Relaxed structures: SrMnNiAs2

In SrMnNiAs2, one Mn atom in 5 was replaced by Cr, Fe or Co. All runs used one cell of 25 atoms, in which the atoms and the lattice relaxed.

SrMnNiAs2 (I-4m2), spin-polarized, relaxed in PBEsol:
{"group": "I-4m2", "cell": {"a": 3.985, "c": 11.596}, "sites": [["As", "4e", 0, 0, 0.3607], ["Mn", "2c", 0, 0.5, 0.25], ["Ni", "2d", 0, 0.5, 0.75], ["Sr", "2a", 0, 0, 0]]}

Cr substituting for Mn in SrMnNiAs2 (I-4m2), 1 in 5, spin-polarized, relaxed in r2SCAN:
{"group": "I-4", "cell": {"a": 8.97, "c": 12.299}, "sites": [["As", "4f", 0, 0.5, 0.6104], ["As", "8g", 0.1005, 0.8012, 0.3902], ["As", "8g", 0.1006, 0.8004, 0.1105], ["Cr", "2b", 0, 0, 0.5], ["Mn", "8g", 0.099, 0.3003, 0.0003], ["Ni", "2a", 0, 0, 0], ["Ni", "8g", 0.0979, 0.2978, 0.4993], ["Sr", "2c", 0, 0.5, 0.25], ["Sr", "8g", 0.1003, 0.7996, 0.7502]]}

Cr substituting for Mn in SrMnNiAs2 (I-4m2), 1 in 5, spin-polarized, relaxed in PBEsol:
{"group": "I-4", "cell": {"a": 8.863, "c": 11.76}, "sites": [["As", "4f", 0, 0.5, 0.6113], ["As", "8g", 0.1006, 0.8002, 0.3893], ["As", "8g", 0.1013, 0.8006, 0.1108], ["Cr", "2b", 0, 0, 0.5], ["Mn", "8g", 0.0977, 0.3003, 0.0003], ["Ni", "2a", 0, 0, 0], ["Ni", "8g", 0.0989, 0.2985, 0.4995], ["Sr", "2c", 0, 0.5, 0.25], ["Sr", "8g", 0.1005, 0.8002, 0.7506]]}

Fe substituting for Mn in SrMnNiAs2 (I-4m2), 1 in 5, spin-polarized, relaxed in r2SCAN:
{"group": "I-4", "cell": {"a": 8.973, "c": 12.219}, "sites": [["As", "4f", 0, 0.5, 0.6123], ["As", "8g", 0.0971, 0.7993, 0.1132], ["As", "8g", 0.0976, 0.8065, 0.3929], ["Fe", "2b", 0, 0, 0.5], ["Mn", "8g", 0.101, 0.2992, 0.9977], ["Ni", "2a", 0, 0, 0], ["Ni", "8g", 0.1005, 0.3023, 0.4989], ["Sr", "2c", 0, 0.5, 0.25], ["Sr", "8g", 0.1, 0.8004, 0.7493]]}

Fe substituting for Mn in SrMnNiAs2 (I-4m2), 1 in 5, spin-polarized, relaxed in PBEsol:
{"group": "I-4", "cell": {"a": 8.904, "c": 11.505}, "sites": [["As", "4f", 0, 0.5, 0.612], ["As", "8g", 0.0985, 0.8033, 0.3929], ["As", "8g", 0.0994, 0.8006, 0.1121], ["Fe", "2b", 0, 0, 0.5], ["Mn", "8g", 0.0994, 0.3, 0.9996], ["Ni", "2a", 0, 0, 0], ["Ni", "8g", 0.1013, 0.3022, 0.4995], ["Sr", "2c", 0, 0.5, 0.25], ["Sr", "8g", 0.0999, 0.8007, 0.7487]]}

Co substituting for Mn in SrMnNiAs2 (I-4m2), 1 in 5, spin-polarized, relaxed in r2SCAN (doubtful: two programs disagree under PBEsol):
{"group": "I-4", "cell": {"a": 8.997, "c": 12.036}, "sites": [["As", "4f", 0, 0.5, 0.6139], ["As", "8g", 0.097, 0.8079, 0.3943], ["As", "8g", 0.0972, 0.7997, 0.1156], ["Co", "2b", 0, 0, 0.5], ["Mn", "8g", 0.0997, 0.2986, 0.9975], ["Ni", "2a", 0, 0, 0], ["Ni", "8g", 0.1, 0.301, 0.4985], ["Sr", "2c", 0, 0.5, 0.25], ["Sr", "8g", 0.0992, 0.8015, 0.7473]]}

Co substituting for Mn in SrMnNiAs2 (I-4m2), 1 in 5, spin-polarized, relaxed in PBEsol (doubtful: two programs disagree under PBEsol):
{"group": "I-4", "cell": {"a": 8.835, "c": 11.637}, "sites": [["As", "4f", 0, 0.5, 0.6105], ["As", "8g", 0.099, 0.8018, 0.3933], ["As", "8g", 0.1009, 0.801, 0.1105], ["Co", "2b", 0, 0, 0.5], ["Mn", "8g", 0.0991, 0.3004, 0.0015], ["Ni", "2a", 0, 0, 0], ["Ni", "8g", 0.1007, 0.3003, 0.4999], ["Sr", "2c", 0, 0.5, 0.25], ["Sr", "8g", 0.099, 0.8016, 0.7474]]}
